Relaxed structures: Ce3CoAlS7

One point defect at a time was put into Ce3CoAlS7: S vacancy (site 3 of 3); F interstitial. The perfect cell has 24 atoms. Its lattice was held, and the atoms relaxed.

Ce3CoAlS7 (P63), spin-polarized, relaxed in PBEsol:
{"group": "P6_3", "cell": {"a": 9.482, "c": 6.193}, "sites": [["Al", "2b", "1/3", "2/3", 0.5887], ["Ce", "6c", 0.1798, 0.8078, 0.0138], ["Co", "2a", 0, 0, 0.1733], ["S", "2b", "1/3", "2/3", 0.2297], ["S", "6c", 0.0806, 0.5364, 0.728], ["S", "6c", 0.1101, 0.8833, 0.4205]]}

A neutral F interstitial in Ce3CoAlS7 (P63), 24-atom cell, spin-polarized, relaxed in PBEsol:
{"group": "P3m1", "cell": {"a": 9.482, "c": 6.193}, "sites": [["Al", "1a", 0, 0, 0.0861], ["Al", "1c", "2/3", "1/3", 0.626], ["Ce", "3d", 0.1462, 0.2924, 0.5192], ["Ce", "3d", 0.523, 0.046, 0.0224], ["Co", "1b", "1/3", "2/3", 0.1771], ["Co", "1b", "1/3", "2/3", 0.6758], ["F", "1c", "2/3", "1/3", 0.9143], ["S", "1a", 0, 0, 0.7286], ["S", "1c", "2/3", "1/3", 0.2847], ["S", "3d", 0.1094, 0.5547, 0.4217], ["S", "3d", 0.2219, 0.4438, 0.9251], ["S", "3d", 0.2514, 0.1257, 0.2258], ["S", "3d", 0.3883, 0.1941, 0.7122]]}
